Orthorhombic RbNaTiO3 from first principles

This crystal was modelled from CsNaTiO3 (Cmcm) by replacing Cs by Rb.

We optimised the atoms and lattice with plane-wave HSE06 in our DFT code, keeping the symmetry. We then ran SCAN (VASP) on the result. For comparison we relaxed it with r2SCAN (our DFT code) and the machine-learned potential MACE-MPA-0.

Computing times, on virtual CPUs of a shared Intel Xeon server
Method | k-points | One run
HSE06 (our DFT code) | 5×5×5 | 88 s on 4 CPUs
r2SCAN (our DFT code) | 5×5×5 | 2.2 min on 1 CPU
SCAN (VASP) | 5×5×5 | not given
r2SCANh (VASP) | 3×3×3 | not given
HSE06+BSE (VASP) | 4×4×4 | not given
MACE-MPA-0 | n/a | under 1 s on 1 CPU
PBEsol+DMFT (w2dynamics) | 6×6×6 | not given
One run is the wall time to compute the 12-atom cell from scratch, at fixed geometry with those k-points, plus any analysis of its bands, orbitals and charges, which differs between methods. Semilocal runs correct the energies, forces and stresses of r2SCANh (VASP) for a coarse k-mesh, and a single run's time leaves them out. The time of a method with +BSE in its name includes its semilocal bands and screening, but not the run whose gap it borrows. DMFT's k-points and times are for primitive cells, which can have fewer atoms, and one run covers its bands and all the iterations of its loop.

data_RbNaTiO3
_symmetry_space_group_name_H-M 'Cmcm'
_symmetry_Int_Tables_number 63
_cell_length_a 5.898
_cell_length_b 11.046
_cell_length_c 5.529
_cell_angle_alpha 90
_cell_angle_beta 90
_cell_angle_gamma 90
loop_
_atom_site_label
_atom_site_fract_x
_atom_site_fract_y
_atom_site_fract_z
O1 0 0.2904 0.25
O2 0.2873 0 0
Na1 0 0.0756 0.25
Ti1 0 0.4484 0.25
Rb1 0 0.2332 0.75

Property | HSE06 | r2SCAN | MACE-MPA-0 | SCAN
Band gap (eV) | 5.39 | 4.08 | n/a | 4.11
Formation energy (eV/atom) | −2.524 | −2.669 | −2.570 | n/a
Volume per atom (Å³) | 15.01 | 14.87 | 15.55 | n/a
Harmonic-mean electron mass (m_e) | n/a | 1.776 | n/a | n/a

In HSE06 the gap is indirect. Dynamical mean-field theory (PBEsol+DMFT in w2dynamics; U = 4.6 eV and J = 0.57 eV on Ti d; a static U of 8 eV on O p) describes the paramagnet at 600 K. Such results depend on U and J, and a gap is typically 0.6 eV off. The paramagnet is an insulator, whose states are 2% Ti d just below the gap and 91% just above. It has a gap of about 5.0 eV and no large unscreened d moment. Excitons were added by the Bethe-Salpeter equation (HSE06+BSE, in VASP), on PBEsol bands moved rigidly to the gap of HSE06. In tests, such excitons' binding energies lay up to 35% above those of published calculations. The ions are held still. In a polar crystal their screening weakens the real binding, at times severalfold if it is well under 1 eV. The equation's k-mesh and limited bands can put its refractive index 5% off, or 10% near the absorption edge. HSE06's gap is often 1 to 3 eV too narrow in a wide-gap crystal, and about 1 eV in a thin film, which puts the excitons too low by as much, and an index up to 15% too high. In HSE06+BSE, the lowest direct exciton's binding energy is 1.60 eV, the lowest bright exciton's energy is 3.85 eV and the mean refractive index at 589 nm is 1.93. The binding energy counts from the smallest direct gap, and that exciton is bright.

A sample of this composition has been made, with a cell that fits C2/c (Weiss et al., 1995).

At 0 K, HSE06 finds no imaginary vibration at the zone centre, though PBEsol in our DFT code finds it unstable against strain.